Relaxed structures: Ti4MoCo3

In Ti4MoCo3, every Mo atom was replaced by Nb, Ta or W. Each began in the structure of Ti4MoCo3, and the atoms and the lattice relaxed within its symmetry.

Ti4MoCo3 (P4/mmm), relaxed in rVV10 (VASP):
{"group": "P4/mmm", "cell": {"a": 3.065, "c": 11.908}, "sites": [["Co", "1d", 0.5, 0.5, 0.5], ["Co", "2h", 0.5, 0.5, 0.2632], ["Mo", "1c", 0.5, 0.5, 0], ["Ti", "2g", 0, 0, 0.133], ["Ti", "2g", 0, 0, 0.3785]]}

Ti4MoCo3 (P4/mmm), relaxed in MS0 (VASP):
{"group": "P4/mmm", "cell": {"a": 3.036, "c": 11.795}, "sites": [["Co", "1d", 0.5, 0.5, 0.5], ["Co", "2h", 0.5, 0.5, 0.2639], ["Mo", "1c", 0.5, 0.5, 0], ["Ti", "2g", 0, 0, 0.1323], ["Ti", "2g", 0, 0, 0.3783]]}

Ti4MoCo3 (P4/mmm), relaxed in HSE12 (our DFT code):
{"group": "P4/mmm", "cell": {"a": 3.021, "c": 11.831}, "sites": [["Co", "1d", 0.5, 0.5, 0.5], ["Co", "2h", 0.5, 0.5, 0.2653], ["Mo", "1c", 0.5, 0.5, 0], ["Ti", "2g", 0, 0, 0.1292], ["Ti", "2g", 0, 0, 0.3776]]}

Ti4NbCo3 (P4/mmm), spin-polarized, relaxed in PBEsol (our DFT code):
{"group": "P4/mmm", "cell": {"a": 2.95, "c": 12.658}, "sites": [["Co", "1d", 0.5, 0.5, 0.5], ["Co", "2h", 0.5, 0.5, 0.2685], ["Nb", "1c", 0.5, 0.5, 0], ["Ti", "2g", 0, 0, 0.1531], ["Ti", "2g", 0, 0, 0.3843]]}

Ti4NbCo3 (P4/mmm), spin-polarized, relaxed in r2SCAN+rVV10 (our DFT code) (doubtful: the cells may be in different spin or electronic states, so their differences needn't come from the stated change):
{"group": "P4/mmm", "cell": {"a": 2.978, "c": 12.881}, "sites": [["Co", "1d", 0.5, 0.5, 0.5], ["Co", "2h", 0.5, 0.5, 0.2676], ["Nb", "1c", 0.5, 0.5, 0], ["Ti", "2g", 0, 0, 0.1532], ["Ti", "2g", 0, 0, 0.3845]]}

Ti4TaCo3 (P4/mmm), relaxed in r2SCAN+rVV10 (our DFT code):
{"group": "P4/mmm", "cell": {"a": 2.987, "c": 12.461}, "sites": [["Co", "1d", 0.5, 0.5, 0.5], ["Co", "2h", 0.5, 0.5, 0.2728], ["Ta", "1c", 0.5, 0.5, 0], ["Ti", "2g", 0, 0, 0.1524], ["Ti", "2g", 0, 0, 0.3848]]}

Ti4WCo3 (P4/mmm), relaxed in rVV10 (VASP):
{"group": "P4/mmm", "cell": {"a": 3.065, "c": 11.973}, "sites": [["Co", "1d", 0.5, 0.5, 0.5], ["Co", "2h", 0.5, 0.5, 0.2643], ["Ti", "2g", 0, 0, 0.1357], ["Ti", "2g", 0, 0, 0.3796], ["W", "1c", 0.5, 0.5, 0]]}

Ti4WCo3 (P4/mmm), relaxed in MS0 (VASP):
{"group": "P4/mmm", "cell": {"a": 3.036, "c": 11.833}, "sites": [["Co", "1d", 0.5, 0.5, 0.5], ["Co", "2h", 0.5, 0.5, 0.2643], ["Ti", "2g", 0, 0, 0.1339], ["Ti", "2g", 0, 0, 0.379], ["W", "1c", 0.5, 0.5, 0]]}

Ti4WCo3 (P4/mmm), relaxed in HSE12 (our DFT code):
{"group": "P4/mmm", "cell": {"a": 3.024, "c": 11.892}, "sites": [["Co", "1d", 0.5, 0.5, 0.5], ["Co", "2h", 0.5, 0.5, 0.2664], ["Ti", "2g", 0, 0, 0.1323], ["Ti", "2g", 0, 0, 0.3784], ["W", "1c", 0.5, 0.5, 0]]}
